Relaxed structures: Al2PAs

In strained Al2PAs, one Al atom in 14 (next to 1 As and 3 P) was replaced by Zn, Ge or Hg. All runs used one cell of 28 atoms, in which the atoms and the lattice normal to the strained plane relaxed.

Al2PAs (R3m), under +4.5% of biaxial strain in the (0001) plane ({111} on the underlying cubic axes), relaxed in PBEsol (VASP):
{"group": "R3m", "cell": {"a": 4.119, "c": 18.878}, "sites": [["Al", "3a", 0, 0, 0.0009], ["Al", "3a", 0, 0, 0.496], ["As", "3a", 0, 0, 0.6264], ["P", "3a", 0, 0, 0.1267]]}

Zn substituting for Al (next to 1 As and 3 P) in Al2PAs (R3m), under +4.5% of biaxial strain in the (0001) plane ({111} on the underlying cubic axes), 1 in 14, relaxed in PBEsol (VASP):
{"group": "R3", "cell": {"a": 10.897, "c": 18.742}, "sites": [["Al", "3a", 0, 0, 0.1434], ["Al", "9b", 0.047, 0.2369, 0.8097], ["Al", "9b", 0.0499, 0.2388, 0.3045], ["Al", "9b", 0.1401, 0.7122, 0.6374], ["Al", "9b", 0.1424, 0.7142, 0.1448], ["As", "3a", 0, 0, 0.7694], ["As", "9b", 0.0473, 0.2376, 0.4366], ["As", "9b", 0.1429, 0.7144, 0.7694], ["P", "3a", 0, 0, 0.2701], ["P", "9b", 0.0457, 0.2377, 0.9369], ["P", "9b", 0.1423, 0.7144, 0.2712], ["Zn", "3a", 0, 0, 0.6358]]}

Ge substituting for Al (next to 1 As and 3 P) in Al2PAs (R3m), under +4.5% of biaxial strain in the (0001) plane ({111} on the underlying cubic axes), 1 in 14, relaxed in PBEsol (VASP):
{"group": "R3", "cell": {"a": 10.897, "c": 18.807}, "sites": [["Al", "3a", 0, 0, 0.1443], ["Al", "9b", 0.0449, 0.2353, 0.3057], ["Al", "9b", 0.0476, 0.2397, 0.8097], ["Al", "9b", 0.142, 0.7143, 0.1442], ["Al", "9b", 0.1423, 0.7106, 0.6387], ["As", "3a", 0, 0, 0.7688], ["As", "9b", 0.0468, 0.2368, 0.4366], ["As", "9b", 0.1432, 0.7139, 0.7694], ["Ge", "3a", 0, 0, 0.6358], ["P", "3a", 0, 0, 0.27], ["P", "9b", 0.0446, 0.2362, 0.9358], ["P", "9b", 0.136, 0.7169, 0.2702]]}

Hg substituting for Al (next to 1 As and 3 P) in Al2PAs (R3m), under +4.5% of biaxial strain in the (0001) plane ({111} on the underlying cubic axes), 1 in 14, relaxed in PBEsol (VASP):
{"group": "R3", "cell": {"a": 10.897, "c": 18.867}, "sites": [["Al", "3a", 0, 0, 0.1437], ["Al", "9b", 0.0471, 0.2355, 0.3054], ["Al", "9b", 0.0474, 0.2399, 0.8104], ["Al", "9b", 0.1409, 0.7094, 0.6374], ["Al", "9b", 0.1414, 0.7147, 0.1443], ["As", "3a", 0, 0, 0.7766], ["As", "9b", 0.0472, 0.2369, 0.4366], ["As", "9b", 0.1439, 0.7149, 0.7684], ["Hg", "3a", 0, 0, 0.6341], ["P", "3a", 0, 0, 0.2697], ["P", "9b", 0.0437, 0.2374, 0.9369], ["P", "9b", 0.1322, 0.7174, 0.2694]]}
